Relaxed structures: TaIrSi

In TaIrSi, one Si atom in 8 was replaced by Al or Sb. All runs used one cell of 24 atoms, in which the atoms and the lattice relaxed.

TaIrSi (Pnma), relaxed in HISS:
{"group": "Pnma", "cell": {"a": 6.376, "b": 3.757, "c": 7.22}, "sites": [["Ir", "4c", 0.1435, 0.75, 0.5658], ["Si", "4c", 0.2312, 0.25, 0.3762], ["Ta", "4c", 0.0229, 0.75, 0.1715]]}

Al substituting for Si in TaIrSi (Pnma), 1 in 8, relaxed in r2SCAN:
24
Lattice="-6.4085 3.7976 -0.0003 6.4085 3.7976 0.0003 -0.0003 3.7976 -7.2819" pbc="T T T"
Ir -2.279 8.545 -6.858
Ir 4.13 8.545 -6.808
Si 1.74 4.747 -6.381
Si 1.71 8.545 -6.373
Ta -0.146 6.62 -6.034
Ta -0.146 10.469 -6.034
Ta -3.363 6.637 -4.9
Ta 3.046 6.655 -4.899
Al -1.464 8.545 -4.553
Si -1.482 4.747 -4.538
Ir 0.937 4.747 -4.117
Ir 0.965 8.545 -4.101
Ir -0.926 2.874 -3.144
Ir -0.926 6.62 -3.144
Si 1.476 2.85 -2.74
Si 1.476 6.644 -2.74
Ta -3.053 4.747 -2.388
Ta 3.342 4.747 -2.374
Ta 0.146 0.949 -1.259
Ta 0.15 4.747 -1.252
Si -1.728 2.843 -0.899
Si -1.728 6.652 -0.899
Ir -4.146 2.843 -0.475
Ir 2.263 2.854 -0.475

Al substituting for Si in TaIrSi (Pnma), 1 in 8, relaxed in PBEsol:
24
Lattice="-6.3733 3.7942 0 6.3733 3.7942 0 0 3.7942 -7.2631" pbc="T T T"
Ir -2.264 8.537 -6.847
Ir 4.109 8.537 -6.798
Si 1.725 4.743 -6.362
Si 1.692 8.537 -6.356
Ta -0.147 6.613 -6.012
Ta -0.147 10.461 -6.012
Ta -3.347 6.628 -4.892
Ta 3.027 6.651 -4.892
Si -1.48 4.743 -4.529
Al -1.465 8.537 -4.545
Ir 0.934 4.743 -4.098
Ir 0.96 8.537 -4.083
Ir -0.921 2.871 -3.144
Ir -0.921 6.614 -3.144
Si 1.476 2.847 -2.73
Si 1.476 6.638 -2.73
Ta -3.034 4.743 -2.378
Ta 3.327 4.743 -2.361
Ta 0.149 0.949 -1.261
Ta 0.151 4.743 -1.255
Si -1.711 2.84 -0.899
Si -1.711 6.646 -0.899
Ir -4.124 2.84 -0.466
Ir 2.249 2.851 -0.466

Al substituting for Si in TaIrSi (Pnma), 1 in 8, relaxed in HSE06:
24
Lattice="-6.405 3.7898 -0.0008 6.405 3.7898 0.0008 -0.0009 3.7898 -7.2525" pbc="T T T"
Ir -2.285 8.527 -6.831
Ir 4.122 8.527 -6.782
Si 1.74 4.737 -6.357
Si 1.71 8.527 -6.35
Ta -0.141 6.607 -6.008
Ta -0.141 10.447 -6.008
Ta -3.355 6.624 -4.88
Ta 3.05 6.64 -4.88
Si -1.48 4.737 -4.517
Al -1.463 8.527 -4.533
Ir 0.93 4.737 -4.099
Ir 0.958 8.527 -4.084
Ir -0.92 2.868 -3.132
Ir -0.92 6.606 -3.132
Si 1.473 2.844 -2.732
Si 1.473 6.631 -2.732
Ta -3.056 4.737 -2.377
Ta 3.334 4.737 -2.365
Ta 0.141 0.947 -1.254
Ta 0.144 4.737 -1.247
Si -1.728 2.837 -0.893
Si -1.728 6.637 -0.893
Ir -4.137 2.837 -0.473
Ir 2.268 2.848 -0.472

Al substituting for Si in TaIrSi (Pnma), 1 in 8, relaxed in HISS:
24
Lattice="-6.3867 3.774 -0.0007 6.3867 3.774 0.0007 -0.0007 3.774 -7.2252" pbc="T T T"
Ir -2.283 8.491 -6.8
Ir 4.109 8.491 -6.755
Si 1.733 4.717 -6.335
Si 1.71 8.491 -6.326
Ta -0.138 6.583 -5.986
Ta -0.138 10.4 -5.986
Ta -3.343 6.601 -4.862
Ta 3.044 6.608 -4.861
Si -1.478 4.717 -4.501
Al -1.455 8.491 -4.511
Ir 0.92 4.717 -4.087
Ir 0.954 8.491 -4.072
Ir -0.913 2.859 -3.117
Ir -0.913 6.576 -3.117
Si 1.468 2.832 -2.722
Si 1.468 6.603 -2.722
Ta -3.049 4.717 -2.367
Ta 3.321 4.717 -2.357
Ta 0.137 0.943 -1.251
Ta 0.142 4.717 -1.24
Si -1.724 2.827 -0.889
Si -1.724 6.608 -0.889
Ir -4.122 2.825 -0.474
Ir 2.265 2.836 -0.474

Sb substituting for Si in TaIrSi (Pnma), 1 in 8, relaxed in r2SCAN:
24
Lattice="-6.4456 3.8203 -0.0142 6.4456 3.8203 0.0142 -0.0163 3.8203 -7.3498" pbc="T T T"
Ir -2.327 8.596 -7.03
Ir 4.121 8.596 -6.861
Si 1.649 8.596 -6.463
Si 1.772 4.775 -6.419
Ta -0.143 6.591 -6.127
Ta -0.143 10.6 -6.127
Ta -3.446 6.55 -4.961
Ta 2.999 6.821 -4.947
Si -1.479 4.775 -4.585
Sb -1.579 8.596 -4.617
Ir 0.96 4.775 -4.156
Ir 0.974 8.596 -4.132
Ir -0.9 2.941 -3.116
Ir -0.9 6.61 -3.116
Si 1.501 2.869 -2.748
Si 1.501 6.682 -2.748
Ta -3.072 4.775 -2.449
Ta 3.321 4.775 -2.319
Ta 0.156 4.775 -1.262
Ta 0.175 0.955 -1.223
Si -1.724 2.843 -0.907
Si -1.724 6.708 -0.907
Ir -4.168 2.852 -0.495
Ir 2.278 2.878 -0.481

Sb substituting for Si in TaIrSi (Pnma), 1 in 8, relaxed in PBEsol:
24
Lattice="-6.4071 3.8177 -0.0152 6.4071 3.8177 0.0152 -0.0173 3.8177 -7.3284" pbc="T T T"
Ir -2.314 8.59 -7.017
Ir 4.098 8.59 -6.849
Si 1.753 4.772 -6.397
Si 1.627 8.59 -6.443
Ta -0.147 6.59 -6.098
Ta -0.147 10.59 -6.098
Ta -3.427 6.539 -4.957
Ta 2.98 6.823 -4.942
Si -1.472 4.772 -4.574
Sb -1.588 8.59 -4.603
Ir 0.96 4.772 -4.132
Ir 0.961 8.59 -4.113
Ir -0.895 2.938 -3.117
Ir -0.895 6.606 -3.117
Si 1.501 2.865 -2.74
Si 1.501 6.68 -2.74
Ta -3.05 4.772 -2.436
Ta 3.304 4.772 -2.302
Ta 0.155 4.772 -1.267
Ta 0.179 0.954 -1.23
Si -1.705 2.84 -0.905
Si -1.705 6.705 -0.905
Ir -4.144 2.851 -0.487
Ir 2.263 2.876 -0.471

Sb substituting for Si in TaIrSi (Pnma), 1 in 8, relaxed in HSE06:
24
Lattice="-6.4398 3.809 -0.0158 6.4398 3.809 0.0158 -0.0181 3.809 -7.3226" pbc="T T T"
Ir -2.333 8.57 -6.997
Ir 4.112 8.57 -6.835
Si 1.764 4.761 -6.399
Si 1.655 8.57 -6.437
Ta -0.142 6.58 -6.104
Ta -0.142 10.561 -6.104
Ta -3.438 6.541 -4.944
Ta 3.002 6.79 -4.928
Si -1.481 4.761 -4.567
Sb -1.571 8.57 -4.599
Ir 0.948 4.761 -4.142
Ir 0.971 8.57 -4.114
Ir -0.896 2.927 -3.108
Ir -0.896 6.595 -3.108
Si 1.497 2.862 -2.739
Si 1.497 6.661 -2.739
Ta -3.072 4.761 -2.44
Ta 3.316 4.761 -2.315
Ta 0.153 4.761 -1.255
Ta 0.168 0.952 -1.22
Si -1.725 2.837 -0.903
Si -1.725 6.686 -0.903
Ir -4.159 2.844 -0.494
Ir 2.28 2.87 -0.478

Sb substituting for Si in TaIrSi (Pnma), 1 in 8, relaxed in HISS:
24
Lattice="-6.4237 3.7901 -0.0159 6.4237 3.7901 0.0159 -0.0183 3.7901 -7.2965" pbc="T T T"
Ir -2.331 8.528 -6.964
Ir 4.098 8.528 -6.809
Si 1.757 4.738 -6.376
Si 1.656 8.528 -6.412
Ta -0.141 6.551 -6.086
Ta -0.141 10.505 -6.086
Ta -3.428 6.518 -4.923
Ta 2.996 6.747 -4.907
Si -1.481 4.738 -4.555
Sb -1.559 8.528 -4.582
Ir 0.937 4.738 -4.13
Ir 0.969 8.528 -4.103
Ir -0.892 2.913 -3.098
Ir -0.892 6.562 -3.098
Si 1.491 2.847 -2.726
Si 1.491 6.628 -2.726
Ta -3.066 4.738 -2.431
Ta 3.308 4.738 -2.312
Ta 0.164 0.948 -1.214
Ta 0.152 4.738 -1.245
Si -1.721 2.824 -0.902
Si -1.721 6.651 -0.902
Ir -4.144 2.83 -0.494
Ir 2.279 2.855 -0.478
